Relaxed structures: Pt2Ni

Films of Pt2Ni with (001) faces were cut to different thicknesses. Each has the bulk's composition, and bare surfaces. The in-plane lattice was held at the bulk's, and all atoms relaxed.

Pt2Ni (I41/amd), spin-polarized, relaxed in r2SCAN:
{"group": "I4_1/amd", "origin": 2, "cell": {"a": 3.809, "c": 23.076}, "sites": [["Ni", "8e", 0, 0.25, 0.0402], ["Pt", "4a", 0, 0.25, 0.875], ["Pt", "4b", 0, 0.25, 0.375], ["Pt", "8e", 0, 0.25, 0.2103]]}

Pt2Ni (I41/amd), spin-polarized, relaxed in PBEsol:
{"group": "I4_1/amd", "origin": 2, "cell": {"a": 3.793, "c": 22.774}, "sites": [["Ni", "8e", 0, 0.25, 0.0403], ["Pt", "4a", 0, 0.25, 0.875], ["Pt", "4b", 0, 0.25, 0.375], ["Pt", "8e", 0, 0.25, 0.2103]]}

Pt2Ni (I41/amd), spin-polarized, relaxed in r2SCAN+rVV10:
{"group": "I4_1/amd", "origin": 2, "cell": {"a": 3.795, "c": 22.981}, "sites": [["Ni", "8e", 0, 0.25, 0.0402], ["Pt", "4a", 0, 0.25, 0.875], ["Pt", "4b", 0, 0.25, 0.375], ["Pt", "8e", 0, 0.25, 0.2103]]}

The (001) surface of Pt2Ni (I41/amd), 5.7 Å film, spin-polarized, relaxed in r2SCAN:
6
Lattice="3.8098 0 0 0 3.8098 0 0 0 16.8859" pbc="T T F"
Pt 0 0 6.492
Ni 1.905 1.905 6.64
Pt 1.905 0 8.443
Pt 0 1.905 8.443
Ni 0 0 10.245
Pt 1.905 1.905 10.394

The (001) surface of Pt2Ni (I41/amd), 5.7 Å film, spin-polarized, relaxed in PBEsol:
6
Lattice="3.7929 0 0 0 3.7929 0 0 0 16.8859" pbc="T T F"
Pt 0 0 6.51
Ni 1.896 1.896 6.653
Pt 1.896 0 8.443
Pt 0 1.896 8.443
Ni 0 0 10.233
Pt 1.896 1.896 10.376

The (001) surface of Pt2Ni (I41/amd), 5.7 Å film, spin-polarized, relaxed in r2SCAN+rVV10:
6
Lattice="3.7948 0 0 0 3.7948 0 0 0 16.8859" pbc="T T F"
Pt 0 0 6.493
Ni 1.897 1.897 6.638
Pt 1.897 0 8.443
Pt 0 1.897 8.443
Ni 0 0 10.248
Pt 1.897 1.897 10.393

The (001) surface of Pt2Ni (I41/amd), 11.4 Å film, spin-polarized, relaxed in r2SCAN:
12
Lattice="3.8098 0 0 0 3.8098 0 0 0 22.5794" pbc="T T F"
Pt 0 0 6.462
Ni 1.905 1.905 6.565
Pt 1.905 0 8.36
Pt 0 1.905 8.425
Ni 0 0 10.329
Pt 1.905 1.905 10.378
Pt 0 1.905 12.201
Ni 1.905 0 12.251
Pt 0 0 14.219
Pt 1.905 1.905 14.154
Ni 0 1.905 16.015
Pt 1.905 0 16.118

The (001) surface of Pt2Ni (I41/amd), 11.4 Å film, spin-polarized, relaxed in PBEsol:
12
Lattice="3.7929 0 0 0 3.7929 0 0 0 22.5794" pbc="T T F"
Pt 0 0 6.511
Ni 1.896 1.896 6.623
Pt 1.896 0 8.417
Pt 0 1.896 8.44
Ni 0 0 10.347
Pt 1.896 1.896 10.386
Ni 1.896 0 12.232
Pt 0 1.896 12.194
Pt 1.896 1.896 14.139
Pt 0 0 14.162
Ni 0 1.896 15.956
Pt 1.896 0 16.069

The (001) surface of Pt2Ni (I41/amd), 11.4 Å film, spin-polarized, relaxed in r2SCAN+rVV10:
12
Lattice="3.7948 0 0 0 3.7948 0 0 0 22.5794" pbc="T T F"
Pt 0 0 6.473
Ni 1.897 1.897 6.574
Pt 1.897 0 8.373
Pt 0 1.897 8.433
Ni 0 0 10.334
Pt 1.897 1.897 10.38
Ni 1.897 0 12.245
Pt 0 1.897 12.199
Pt 1.897 1.897 14.146
Pt 0 0 14.207
Ni 0 1.897 16.005
Pt 1.897 0 16.107

The (001) surface of Pt2Ni (I41/amd), 17.1 Å film, spin-polarized, relaxed in r2SCAN:
18
Lattice="3.8098 0 0 0 3.8098 0 0 0 28.2729" pbc="T T F"
Pt 0 0 6.422
Ni 1.905 1.905 6.527
Pt 1.905 0 8.326
Pt 0 1.905 8.385
Ni 0 0 10.303
Pt 1.905 1.905 10.338
Ni 1.905 0 12.19
Pt 0 1.905 12.167
Pt 0 0 14.136
Pt 1.905 1.905 14.136
Pt 1.905 0 16.105
Ni 0 1.905 16.083
Pt 1.905 1.905 17.935
Ni 0 0 17.97
Pt 1.905 0 19.888
Pt 0 1.905 19.947
Ni 1.905 1.905 21.745
Pt 0 0 21.851

The (001) surface of Pt2Ni (I41/amd), 17.1 Å film, spin-polarized, relaxed in PBEsol:
18
Lattice="3.7929 0 0 0 3.7929 0 0 0 28.2729" pbc="T T F"
Pt 0 0 6.512
Ni 1.896 1.896 6.625
Pt 1.896 0 8.417
Pt 0 1.896 8.447
Ni 0 0 10.352
Pt 1.896 1.896 10.382
Ni 1.896 0 12.21
Pt 0 1.896 12.19
Pt 0 0 14.136
Pt 1.896 1.896 14.136
Pt 1.896 0 16.083
Ni 0 1.896 16.063
Ni 0 0 17.921
Pt 1.896 1.896 17.891
Pt 1.896 0 19.826
Pt 0 1.896 19.856
Ni 1.896 1.896 21.648
Pt 0 0 21.761

The (001) surface of Pt2Ni (I41/amd), 17.1 Å film, spin-polarized, relaxed in r2SCAN+rVV10:
18
Lattice="3.7948 0 0 0 3.7948 0 0 0 28.2729" pbc="T T F"
Pt 0 0 6.444
Ni 1.897 1.897 6.548
Pt 1.897 0 8.349
Pt 0 1.897 8.404
Ni 0 0 10.318
Pt 1.897 1.897 10.351
Ni 1.897 0 12.196
Pt 0 1.897 12.175
Pt 0 0 14.136
Pt 1.897 1.897 14.136
Pt 1.897 0 16.098
Ni 0 1.897 16.077
Pt 1.897 1.897 17.922
Ni 0 0 17.955
Pt 1.897 0 19.869
Pt 0 1.897 19.924
Ni 1.897 1.897 21.725
Pt 0 0 21.829

The (001) surface of Pt2Ni (I41/amd), 22.8 Å film, spin-polarized, relaxed in r2SCAN:
24
Lattice="3.8098 0 0 0 3.8098 0 0 0 33.9665" pbc="T T F"
Pt 0 0 6.384
Ni 1.905 1.905 6.49
Pt 1.905 0 8.288
Pt 0 1.905 8.351
Ni 0 0 10.265
Pt 1.905 1.905 10.303
Pt 0 1.905 12.129
Ni 1.905 0 12.155
Pt 0 0 14.107
Pt 1.905 1.905 14.096
Pt 1.905 0 16.064
Ni 0 1.905 16.061
Ni 0 0 17.905
Pt 1.905 1.905 17.902
Pt 1.905 0 19.871
Pt 0 1.905 19.86
Pt 0 0 21.837
Ni 1.905 1.905 21.812
Pt 1.905 0 23.664
Ni 0 1.905 23.701
Pt 0 0 25.615
Pt 1.905 1.905 25.679
Ni 1.905 0 27.476
Pt 0 1.905 27.583

The (001) surface of Pt2Ni (I41/amd), 22.8 Å film, spin-polarized, relaxed in PBEsol:
24
Lattice="3.7929 0 0 0 3.7929 0 0 0 33.9665" pbc="T T F"
Pt 0 0 6.511
Ni 1.896 1.896 6.625
Pt 1.896 0 8.416
Pt 0 1.896 8.446
Ni 0 0 10.351
Pt 1.896 1.896 10.382
Ni 1.896 0 12.212
Pt 0 1.896 12.189
Pt 0 0 14.137
Pt 1.896 1.896 14.139
Pt 1.896 0 16.079
Ni 0 1.896 16.067
Ni 0 0 17.899
Pt 1.896 1.896 17.887
Pt 1.896 0 19.828
Pt 0 1.896 19.83
Pt 0 0 21.778
Ni 1.896 1.896 21.754
Pt 1.896 0 23.585
Ni 0 1.896 23.615
Pt 0 0 25.52
Pt 1.896 1.896 25.55
Ni 1.896 0 27.342
Pt 0 1.896 27.455

The (001) surface of Pt2Ni (I41/amd), 22.8 Å film, spin-polarized, relaxed in r2SCAN+rVV10:
24
Lattice="3.7948 0 0 0 3.7948 0 0 0 33.9665" pbc="T T F"
Pt 0 0 6.421
Ni 1.897 1.897 6.524
Pt 1.897 0 8.323
Pt 0 1.897 8.385
Ni 0 0 10.293
Pt 1.897 1.897 10.329
Pt 0 1.897 12.149
Ni 1.897 0 12.174
Pt 0 0 14.118
Pt 1.897 1.897 14.108
Pt 1.897 0 16.068
Ni 0 1.897 16.065
Ni 0 0 17.902
Pt 1.897 1.897 17.898
Pt 0 1.897 19.849
Pt 1.897 0 19.858
Pt 0 0 21.817
Ni 1.897 1.897 21.792
Pt 1.897 0 23.638
Ni 0 1.897 23.673
Pt 0 0 25.581
Pt 1.897 1.897 25.643
Ni 1.897 0 27.443
Pt 0 1.897 27.546
